Relaxed structures: HfNi6Zn

In HfNi6Zn, a fraction x of the Ni atoms was replaced by Ru. Every composition used one cell of 8 atoms with 6 of these sites, and the atoms and the lattice relaxed.

HfNi6Zn (P-6m2), spin-polarized, relaxed in r2SCAN:
{"group": "P-6m2", "cell": {"a": 5.164, "c": 4.114}, "sites": [["Hf", "1a", 0, 0, 0], ["Ni", "3j", 0.5021, 0.0042, 0], ["Ni", "3k", 0.3535, 0.1767, 0.5], ["Zn", "1d", "1/3", "2/3", 0.5]]}

HfNi6Zn (P-6m2), spin-polarized, relaxed in r2SCAN+rVV10:
{"group": "P-6m2", "cell": {"a": 5.144, "c": 4.101}, "sites": [["Hf", "1a", 0, 0, 0], ["Ni", "3j", 0.502, 0.004, 0], ["Ni", "3k", 0.3532, 0.1766, 0.5], ["Zn", "1d", "1/3", "2/3", 0.5]]}

HfNi6Zn (P-6m2), spin-polarized, relaxed in HSE06 (doubtful):
{"group": "P-6m2", "cell": {"a": 5.164, "c": 4.193}, "sites": [["Hf", "1a", 0, 0, 0], ["Ni", "3j", 0.5039, 0.0078, 0], ["Ni", "3k", 0.3482, 0.1741, 0.5], ["Zn", "1d", "1/3", "2/3", 0.5]]}

HfNi5RuZn (Amm2), relaxed in PBEsol:
{"group": "Amm2", "cell": {"a": 4.15, "b": 5.209, "c": 9.054}, "sites": [["Hf", "2a", 0, 0, 0.9975], ["Ni", "2b", 0.5, 0, 0.1701], ["Ni", "4d", 0, 0.2455, 0.2503], ["Ni", "4e", 0.5, 0.2307, 0.4088], ["Ru", "2a", 0, 0, 0.5025], ["Zn", "2b", 0.5, 0, 0.6782]]}

HfNi2Ru4Zn (Amm2), relaxed in PBEsol:
{"group": "Amm2", "cell": {"a": 4.284, "b": 5.409, "c": 9.296}, "sites": [["Hf", "2a", 0, 0, 0.0108], ["Ni", "2a", 0, 0, 0.5025], ["Ni", "2b", 0.5, 0, 0.1721], ["Ru", "4d", 0, 0.2382, 0.7572], ["Ru", "4e", 0.5, 0.2386, 0.4061], ["Zn", "2b", 0.5, 0, 0.6548]]}

HfNi2Ru4Zn (Amm2), relaxed in r2SCAN+rVV10:
{"group": "Amm2", "cell": {"a": 4.29, "b": 5.435, "c": 9.276}, "sites": [["Hf", "2a", 0, 0, 0.9897], ["Ni", "2a", 0, 0, 0.4977], ["Ni", "2b", 0.5, 0, 0.8275], ["Ru", "4d", 0, 0.2377, 0.2438], ["Ru", "4e", 0.5, 0.2364, 0.5932], ["Zn", "2b", 0.5, 0, 0.3444]]}

HfNi2Ru4Zn (Amm2), relaxed in HSE06:
{"group": "Amm2", "cell": {"a": 4.293, "b": 5.44, "c": 9.312}, "sites": [["Hf", "2a", 0, 0, 0.9882], ["Ni", "2a", 0, 0, 0.4987], ["Ni", "2b", 0.5, 0, 0.8277], ["Ru", "4d", 0, 0.2352, 0.2418], ["Ru", "4e", 0.5, 0.2322, 0.5949], ["Zn", "2b", 0.5, 0, 0.3454]]}

HfNiRu5Zn (Amm2), relaxed in PBEsol:
{"group": "Amm2", "cell": {"a": 4.303, "b": 5.469, "c": 9.409}, "sites": [["Hf", "2a", 0, 0, 0.9908], ["Ni", "2b", 0.5, 0, 0.8255], ["Ru", "2a", 0, 0, 0.4951], ["Ru", "4d", 0, 0.2404, 0.2475], ["Ru", "4e", 0.5, 0.2472, 0.5938], ["Zn", "2b", 0.5, 0, 0.3394]]}

HfRu6Zn (P-6m2), relaxed in PBEsol:
{"group": "P-6m2", "cell": {"a": 5.511, "c": 4.306}, "sites": [["Hf", "1a", 0, 0, 0], ["Ru", "3j", 0.0127, 0.5063, 0], ["Ru", "3k", 0.3442, 0.1721, 0.5], ["Zn", "1d", "1/3", "2/3", 0.5]]}

HfRu6Zn (P-6m2), relaxed in r2SCAN+rVV10:
{"group": "P-6m2", "cell": {"a": 5.525, "c": 4.31}, "sites": [["Hf", "1a", 0, 0, 0], ["Ru", "3j", 0.0142, 0.5071, 0], ["Ru", "3k", 0.3449, 0.1724, 0.5], ["Zn", "1d", "1/3", "2/3", 0.5]]}
